Relaxed structures: Sc2In3AlN6

In Sc2In3AlN6 at 4 GPa, every Sc atom was replaced by Ga or Y. Each began in the structure of Sc2In3AlN6, and the atoms and the lattice relaxed at 4 GPa within its symmetry.

Ga2In3AlN6 (Pmm2), at 4 GPa, relaxed in PBEsol (VASP):
{"group": "Pmm2", "cell": {"a": 3.083, "b": 4.436, "c": 9.37}, "sites": [["Al", "1d", 0.5, 0.5, 0.8254], ["Ga", "1a", 0, 0, 0.339], ["Ga", "1a", 0, 0, 0.6712], ["In", "1a", 0, 0, 0.9933], ["In", "1d", 0.5, 0.5, 0.1666], ["In", "1d", 0.5, 0.5, 0.5073], ["N", "1b", 0, 0.5, 0.3358], ["N", "1b", 0, 0.5, 0.6853], ["N", "1b", 0, 0.5, 0.977], ["N", "1c", 0.5, 0, 0.1804], ["N", "1c", 0.5, 0, 0.5022], ["N", "1c", 0.5, 0, 0.8166]]}

Y2In3AlN6 (Pmm2), at 4 GPa, relaxed in PBEsol (VASP):
{"group": "Pmm2", "cell": {"a": 3.256, "b": 4.653, "c": 9.758}, "sites": [["Al", "1d", 0.5, 0.5, 0.8356], ["In", "1a", 0, 0, 0.9933], ["In", "1d", 0.5, 0.5, 0.157], ["In", "1d", 0.5, 0.5, 0.5056], ["N", "1b", 0, 0.5, 0.3328], ["N", "1b", 0, 0.5, 0.6938], ["N", "1b", 0, 0.5, 0.9809], ["N", "1c", 0.5, 0, 0.1575], ["N", "1c", 0.5, 0, 0.501], ["N", "1c", 0.5, 0, 0.8383], ["Y", "1a", 0, 0, 0.328], ["Y", "1a", 0, 0, 0.6763]]}
